Relaxed structures: CaPbTe2

In CaPbTe2, a fraction x of the Te atoms was replaced by S. Every composition used one cell of 8 atoms with 4 of these sites, and the atoms and the lattice relaxed.

CaPbTe2 (P4/mmm), relaxed in revTPSS (VASP):
{"group": "P4/mmm", "cell": {"a": 4.562, "c": 6.449}, "sites": [["Ca", "1d", 0.5, 0.5, 0.5], ["Pb", "1a", 0, 0, 0], ["Te", "1b", 0, 0, 0.5], ["Te", "1c", 0.5, 0.5, 0]]}

CaPbTe2 (P4/mmm), relaxed in MS0 (VASP):
{"group": "P4/mmm", "cell": {"a": 4.564, "c": 6.453}, "sites": [["Ca", "1d", 0.5, 0.5, 0.5], ["Pb", "1a", 0, 0, 0], ["Te", "1b", 0, 0, 0.5], ["Te", "1c", 0.5, 0.5, 0]]}

Ca2Pb2Te3S (I4/mmm), relaxed in PBEsol (VASP):
{"group": "I4/mmm", "cell": {"a": 6.279, "c": 12.445}, "sites": [["Ca", "4c", 0, 0.5, 0], ["Pb", "4e", 0, 0, 0.2324], ["S", "2a", 0, 0, 0], ["Te", "2b", 0, 0, 0.5], ["Te", "4d", 0, 0.5, 0.25]]}

Ca2Pb2Te3S (I4/mmm), relaxed in MS0 (VASP):
{"group": "I4/mmm", "cell": {"a": 6.327, "c": 12.619}, "sites": [["Ca", "4c", 0, 0.5, 0], ["Pb", "4e", 0, 0, 0.2338], ["S", "2a", 0, 0, 0], ["Te", "2b", 0, 0, 0.5], ["Te", "4d", 0, 0.5, 0.25]]}

Ca2Pb2Te3S (I4/mmm), relaxed in HSE06 (VASP):
{"group": "I4/mmm", "cell": {"a": 6.344, "c": 12.586}, "sites": [["Ca", "4c", 0, 0.5, 0], ["Pb", "4e", 0, 0, 0.2323], ["S", "2a", 0, 0, 0], ["Te", "2b", 0, 0, 0.5], ["Te", "4d", 0, 0.5, 0.25]]}

CaPbTeS (P4/mmm), relaxed in r2SCAN (VASP):
{"group": "P4/mmm", "cell": {"a": 4.37, "c": 6.235}, "sites": [["Ca", "1d", 0.5, 0.5, 0.5], ["Pb", "1a", 0, 0, 0], ["S", "1c", 0.5, 0.5, 0], ["Te", "1b", 0, 0, 0.5]]}

CaPbTeS (P4/mmm), relaxed in PBEsol (VASP):
{"group": "P4/mmm", "cell": {"a": 4.312, "c": 6.165}, "sites": [["Ca", "1d", 0.5, 0.5, 0.5], ["Pb", "1a", 0, 0, 0], ["S", "1c", 0.5, 0.5, 0], ["Te", "1b", 0, 0, 0.5]]}

CaPbTeS (P4/mmm), relaxed in revTPSS (VASP):
{"group": "P4/mmm", "cell": {"a": 4.363, "c": 6.218}, "sites": [["Ca", "1d", 0.5, 0.5, 0.5], ["Pb", "1a", 0, 0, 0], ["S", "1c", 0.5, 0.5, 0], ["Te", "1b", 0, 0, 0.5]]}

CaPbTeS (P4/mmm), relaxed in MS0 (VASP):
{"group": "P4/mmm", "cell": {"a": 4.387, "c": 6.186}, "sites": [["Ca", "1d", 0.5, 0.5, 0.5], ["Pb", "1a", 0, 0, 0], ["S", "1c", 0.5, 0.5, 0], ["Te", "1b", 0, 0, 0.5]]}

CaPbTeS (P4/mmm), relaxed in HSE06 (VASP):
{"group": "P4/mmm", "cell": {"a": 4.36, "c": 6.231}, "sites": [["Ca", "1d", 0.5, 0.5, 0.5], ["Pb", "1a", 0, 0, 0], ["S", "1c", 0.5, 0.5, 0], ["Te", "1b", 0, 0, 0.5]]}

Ca2Pb2TeS3 (I4/mmm), relaxed in PBEsol (VASP):
{"group": "I4/mmm", "cell": {"a": 5.963, "c": 11.902}, "sites": [["Ca", "4c", 0, 0.5, 0], ["Pb", "4e", 0, 0, 0.2374], ["S", "2a", 0, 0, 0], ["S", "4d", 0, 0.5, 0.25], ["Te", "2b", 0, 0, 0.5]]}

Ca2Pb2TeS3 (I4/mmm), relaxed in MS0 (VASP):
{"group": "I4/mmm", "cell": {"a": 6.053, "c": 11.988}, "sites": [["Ca", "4c", 0, 0.5, 0], ["Pb", "4e", 0, 0, 0.2385], ["S", "2a", 0, 0, 0], ["S", "4d", 0, 0.5, 0.25], ["Te", "2b", 0, 0, 0.5]]}

Ca2Pb2TeS3 (I4/mmm), relaxed in HSE06 (VASP):
{"group": "I4/mmm", "cell": {"a": 6.024, "c": 12.026}, "sites": [["Ca", "4c", 0, 0.5, 0], ["Pb", "4e", 0, 0, 0.2374], ["S", "2a", 0, 0, 0], ["S", "4d", 0, 0.5, 0.25], ["Te", "2b", 0, 0, 0.5]]}

CaPbS2 (P4/mmm), relaxed in r2SCAN (VASP):
{"group": "P4/mmm", "cell": {"a": 4.145, "c": 5.852}, "sites": [["Ca", "1d", 0.5, 0.5, 0.5], ["Pb", "1a", 0, 0, 0], ["S", "1b", 0, 0, 0.5], ["S", "1c", 0.5, 0.5, 0]]}

CaPbS2 (P4/mmm), relaxed in MS0 (VASP):
{"group": "P4/mmm", "cell": {"a": 4.148, "c": 5.853}, "sites": [["Ca", "1d", 0.5, 0.5, 0.5], ["Pb", "1a", 0, 0, 0], ["S", "1b", 0, 0, 0.5], ["S", "1c", 0.5, 0.5, 0]]}

CaPbS2 (P4/mmm), relaxed in HSE06 (VASP):
{"group": "P4/mmm", "cell": {"a": 4.136, "c": 5.848}, "sites": [["Ca", "1d", 0.5, 0.5, 0.5], ["Pb", "1a", 0, 0, 0], ["S", "1b", 0, 0, 0.5], ["S", "1c", 0.5, 0.5, 0]]}
